Ti4CrFe2Ir (R3m)

This crystal was built from Ti4CrFe2Ni (R3m; itself made from Ti2MnCo by substitution) by replacing Ni by Ir.

The DFT code relaxed the cell in PBE, with the DFT code's soft PAW datasets, plane waves to 420 eV, Gaussian smearing of 0.1 eV. That geometry also served for r2SCAN. A copy was also relaxed with the machine-learned potential SevenNet-0.

Computing times, on virtual CPUs of a shared Intel Xeon (Granite Rapids) server
Method | k-points | One run
PBE | 11×11×11 | 74 s on 16 CPUs
r2SCAN | 11×11×11 | 6.7 min on 4 CPUs
SevenNet-0 | n/a | under 1 s on 1 CPU
One run is the wall time to compute the 8-atom cell from scratch, at fixed geometry with those k-points, plus any analysis of its bands, orbitals and charges, which differs between methods.

The density of states is a broadened average over interpolated bands, and can be 20% or more from the value at the Fermi level itself. Bulk Ti4CrFe2Ir was computed with parallel spins. At its relaxed geometry under PBE, the lower of two antiparallel starts ends within 15 meV per magnetic atom, so the true order is left open.

Trigonal, R3m (No. 160, hexagonal axes), with a = 4.265 Å, c = 20.832 Å
Ti 3a (0, 0, 0.3778), 3a (0, 0, 0.1222), 3a (0, 0, 0.8720), 3a (0, 0, 0.6282)
Cr 3a (0, 0, 0.4996)
Fe 3a (0, 0, 0.0006), 3a (0, 0, 0.7487)
Ir 3a (0, 0, 0.2508)

Formation energy (eV/atom): PBE gives −0.470, SevenNet-0 gives −0.539
Spin moment per atom (μB): PBE gives 0.05, r2SCAN gives 0.08
Volume per atom (Å³): PBE gives 13.68, SevenNet-0 gives 13.71
Bulk modulus (GPa): SevenNet-0 gives 209
Density of states at E_F (states/eV per atom): PBE gives 0.61, r2SCAN gives 0.54

It has no band gap in PBE, and the states at the Fermi level are mainly Cr d, Ti d and Fe d.

At 0 K, SevenNet-0 finds no imaginary vibration in a supercell of 32 atoms.